Computed properties of TaCr2MoN4 (P3m1)

TaCr2MoN4 was built from TaW2MoN4 (P3m1; itself made from WN by substitution) by replacing W by Cr.

How was it computed?
The geometry is from PBEsol (VASP, 520 eV cutoff) under symmetry constraints. Single-point runs followed with r2SCAN (VASP). Values from the machine-learned potential MACE-MPA-0 follow a separate relaxation.

Computing times, on virtual CPUs of a shared server
Method | k-points | One run
PBEsol (VASP) | 16×16×3 | 3.8 min on 4 CPUs
r2SCAN (VASP) | 16×16×3 | 18 min on 2 CPUs
MACE-MPA-0 | n/a | under 1 s on 1 CPU
One run is the wall time to compute the 8-atom cell from scratch, at fixed geometry with those k-points, plus any analysis of its bands, orbitals and charges, which differs between methods.

The cell's proportions changed by 26% as it relaxed. Bulk TaCr2MoN4 was computed with parallel spins. At its relaxed geometry under PBEsol, one antiparallel start ends about 15 meV per magnetic atom higher, and no other order was tried.

Where are the atoms?
The crystal is trigonal (P3m1). Its primitive cell in POSCAR format:
TaCr2MoN4
1.0
-1.5593 2.7007 0
-1.5593 -2.7007 0
0 0 10.4516
N Mo Ta Cr
4 1 1 2
Direct
0.3333 0.6667 0.0185
0.6667 0.3333 0.7284
0.3333 0.6667 0.5267
0.6667 0.3333 0.2338
0.3333 0.6667 0.3359
0.3333 0.6667 0.8236
0.6667 0.3333 0.5313
0.6667 0.3333 0.0517

What is known of its stability?
At 0 K, MACE-MPA-0 finds no imaginary vibration in a supercell of 32 atoms.

What does the calculation predict?
Formation energy (eV/atom): PBEsol gives −0.618, MACE-MPA-0 gives −0.529
Spin moment per atom (μB): PBEsol gives 0.11, r2SCAN gives 0.15
Volume per atom (Å³): PBEsol gives 11.00, MACE-MPA-0 gives 10.80
Bulk modulus (GPa): MACE-MPA-0 gives 217

It has no band gap in PBEsol.